Trigonal Pu2ZnGa3 from first principles

This crystal was built from PuAl2 (Fd-3m) by replacing Al by In, then replacing In by Zn, then replacing 75% of the Zn by Ga in an ordered pattern.

Method
PBEsol: plane-wave DFT (VASP), gave the structure
HSE06: hybrid DFT (our DFT code), at the PBEsol geometry

Computing times, on virtual CPUs of a shared AMD EPYC server
Method | k-points | One run
PBEsol (VASP) | 8×8×8 | not given
TM (VASP) | 8×8×8 | not given
r2SCAN (our DFT code) | 8×8×8 | 1.8 min on 1 CPU
HSE06 (our DFT code) | 7×7×7 | 4.2 min on 16 CPUs
One run is the wall time to compute the 6-atom cell from scratch, at fixed geometry with those k-points, plus any analysis of its bands, orbitals and charges, which differs between methods.

In compounds of U, Np and Pu the orbital moment opposes the spin and is usually the larger, so a spin moment doesn't compare with a measured moment. Several 5f metals to which DFT gives moments, such as δ-Pu and UAl2, really have no magnetic order. Spin-orbit coupling is left out of the properties listed below, though it is strong in a 5f shell. Energies that count from Pu use its fcc form with parallel spins, and not the stable α phase. PBEsol: Without a Hubbard U, the 5f levels lie too near the Fermi level, and PBEsol's volumes for magnetic 5f compounds are typically 4 to 5% below the measured ones. HSE06: A partly filled 5f shell can settle in one of several states, which need not be the lowest, nor the same in every cell. HSE06 tends to make a metal's bands too wide and its moments too large, so a GGA is often nearer to measurement. Bulk Pu2ZnGa3 was computed with parallel spins. At its relaxed geometry under PBEsol, one antiparallel start ends about 80 meV per magnetic atom higher, and no other order was tried.

Structure
The crystal is trigonal (R-3m). Its primitive cell in JSON:
{"lattice_angstrom": [[0.0, 3.8648, 3.8648], [3.8648, 0.0, 3.8648], [3.7258, 3.7258, 0.139]], "species": ["Ga", "Ga", "Ga", "Zn", "Pu", "Pu"], "fractional": [[0.125, 0.625, 0.125], [0.625, 0.125, 0.125], [0.125, 0.125, 0.125], [0.125, 0.125, 0.625], [0.7414, 0.7414, 0.7758], [0.5086, 0.5086, 0.4742]]}

Stability
At 0 K, the machine-learned potential PET-OMat-S finds no imaginary vibration in a supercell of 48 atoms. Its PBEsol energy of mixing from PuZn2 and PuGa2 in the Fd-3m structure is −27 meV/atom.

Properties
Formation energy (eV/atom): PBEsol gives −0.463
Spin moment per atom (μB): PBEsol gives 1.78, HSE06 gives 1.78
Volume per atom (Å³): PBEsol gives 18.20

It has no band gap in PBEsol, and the states at the Fermi level are mainly Pu f. It has none in HSE06 either.